Relaxed structures: RuIr6Ni

In RuIr6Ni, every Ir atom was replaced by Co or Pt. Each began in the structure of RuIr6Ni, and the atoms and the lattice relaxed within its symmetry.

RuIr6Ni (P4/mmm), relaxed in PBEsol (our DFT code):
{"group": "P4/mmm", "cell": {"a": 3.785, "c": 7.578}, "sites": [["Ir", "1c", 0.5, 0.5, 0], ["Ir", "1d", 0.5, 0.5, 0.5], ["Ir", "4i", 0, 0.5, 0.2503], ["Ni", "1a", 0, 0, 0], ["Ru", "1b", 0, 0, 0.5]]}

RuIr6Ni (P4/mmm), relaxed in SOGGA (VASP):
{"group": "P4/mmm", "cell": {"a": 3.775, "c": 7.558}, "sites": [["Ir", "1c", 0.5, 0.5, 0], ["Ir", "1d", 0.5, 0.5, 0.5], ["Ir", "4i", 0, 0.5, 0.2502], ["Ni", "1a", 0, 0, 0], ["Ru", "1b", 0, 0, 0.5]]}

RuIr6Ni (P4/mmm), relaxed in HSE12s (our DFT code):
{"group": "P4/mmm", "cell": {"a": 3.764, "c": 7.588}, "sites": [["Ir", "1c", 0.5, 0.5, 0], ["Ir", "1d", 0.5, 0.5, 0.5], ["Ir", "4i", 0, 0.5, 0.2526], ["Ni", "1a", 0, 0, 0], ["Ru", "1b", 0, 0, 0.5]]}

RuIr6Ni (P4/mmm), relaxed in HSE06 (our DFT code):
{"group": "P4/mmm", "cell": {"a": 3.776, "c": 7.59}, "sites": [["Ir", "1c", 0.5, 0.5, 0], ["Ir", "1d", 0.5, 0.5, 0.5], ["Ir", "4i", 0, 0.5, 0.2518], ["Ni", "1a", 0, 0, 0], ["Ru", "1b", 0, 0, 0.5]]}

RuCo6Ni (P4/mmm), spin-polarized, relaxed in PBEsol (our DFT code):
{"group": "P4/mmm", "cell": {"a": 3.51, "c": 6.928}, "sites": [["Co", "1c", 0.5, 0.5, 0], ["Co", "1d", 0.5, 0.5, 0.5], ["Co", "4i", 0, 0.5, 0.2445], ["Ni", "1a", 0, 0, 0], ["Ru", "1b", 0, 0, 0.5]]}

RuCo6Ni (P4/mmm), spin-polarized, relaxed in SOGGA (VASP):
{"group": "P4/mmm", "cell": {"a": 3.496, "c": 6.9}, "sites": [["Co", "1c", 0.5, 0.5, 0], ["Co", "1d", 0.5, 0.5, 0.5], ["Co", "4i", 0, 0.5, 0.2446], ["Ni", "1a", 0, 0, 0], ["Ru", "1b", 0, 0, 0.5]]}

RuPt6Ni (P4/mmm), spin-polarized, relaxed in SOGGA (VASP):
{"group": "P4/mmm", "cell": {"a": 3.845, "c": 7.633}, "sites": [["Ni", "1a", 0, 0, 0], ["Pt", "1c", 0.5, 0.5, 0], ["Pt", "1d", 0.5, 0.5, 0.5], ["Pt", "4i", 0, 0.5, 0.2482], ["Ru", "1b", 0, 0, 0.5]]}

RuPt6Ni (P4/mmm), spin-polarized, relaxed in HSE12s (our DFT code) (doubtful):
{"group": "P4/mmm", "cell": {"a": 3.928, "c": 7.689}, "sites": [["Ni", "1a", 0, 0, 0], ["Pt", "1c", 0.5, 0.5, 0], ["Pt", "1d", 0.5, 0.5, 0.5], ["Pt", "4i", 0, 0.5, 0.2478], ["Ru", "1b", 0, 0, 0.5]]}

RuPt6Ni (P4/mmm), spin-polarized, relaxed in HSE06 (our DFT code) (doubtful):
{"group": "P4/mmm", "cell": {"a": 3.924, "c": 7.704}, "sites": [["Ni", "1a", 0, 0, 0], ["Pt", "1c", 0.5, 0.5, 0], ["Pt", "1d", 0.5, 0.5, 0.5], ["Pt", "4i", 0, 0.5, 0.2478], ["Ru", "1b", 0, 0, 0.5]]}

RuPt6Ni (P4/mmm), held on the lattice of RuIr6Ni, spin-polarized, relaxed in r2SCAN (our DFT code):
{"group": "P4/mmm", "cell": {"a": 3.799, "c": 7.609}, "sites": [["Ni", "1a", 0, 0, 0], ["Pt", "1c", 0.5, 0.5, 0], ["Pt", "1d", 0.5, 0.5, 0.5], ["Pt", "4i", 0, 0.5, 0.2468], ["Ru", "1b", 0, 0, 0.5]]}

RuPt6Ni (P4/mmm), held on the lattice of RuIr6Ni, spin-polarized, relaxed in PBEsol (our DFT code):
{"group": "P4/mmm", "cell": {"a": 3.785, "c": 7.578}, "sites": [["Ni", "1a", 0, 0, 0], ["Pt", "1c", 0.5, 0.5, 0], ["Pt", "1d", 0.5, 0.5, 0.5], ["Pt", "4i", 0, 0.5, 0.2475], ["Ru", "1b", 0, 0, 0.5]]}

RuPt6Ni (P4/mmm), held on the lattice of RuIr6Ni, spin-polarized, relaxed in SOGGA (VASP):
{"group": "P4/mmm", "cell": {"a": 3.775, "c": 7.559}, "sites": [["Ni", "1a", 0, 0, 0], ["Pt", "1c", 0.5, 0.5, 0], ["Pt", "1d", 0.5, 0.5, 0.5], ["Pt", "4i", 0, 0.5, 0.2475], ["Ru", "1b", 0, 0, 0.5]]}

RuPt6Ni (P4/mmm), held on the lattice of RuIr6Ni, spin-polarized, relaxed in HSE12s (our DFT code) (doubtful):
{"group": "P4/mmm", "cell": {"a": 3.764, "c": 7.588}, "sites": [["Ni", "1a", 0, 0, 0], ["Pt", "1c", 0.5, 0.5, 0], ["Pt", "1d", 0.5, 0.5, 0.5], ["Pt", "4i", 0, 0.5, 0.2463], ["Ru", "1b", 0, 0, 0.5]]}

RuPt6Ni (P4/mmm), held on the lattice of RuIr6Ni, spin-polarized, relaxed in HSE06 (our DFT code) (doubtful):
{"group": "P4/mmm", "cell": {"a": 3.776, "c": 7.589}, "sites": [["Ni", "1a", 0, 0, 0], ["Pt", "1c", 0.5, 0.5, 0], ["Pt", "1d", 0.5, 0.5, 0.5], ["Pt", "4i", 0, 0.5, 0.2459], ["Ru", "1b", 0, 0, 0.5]]}
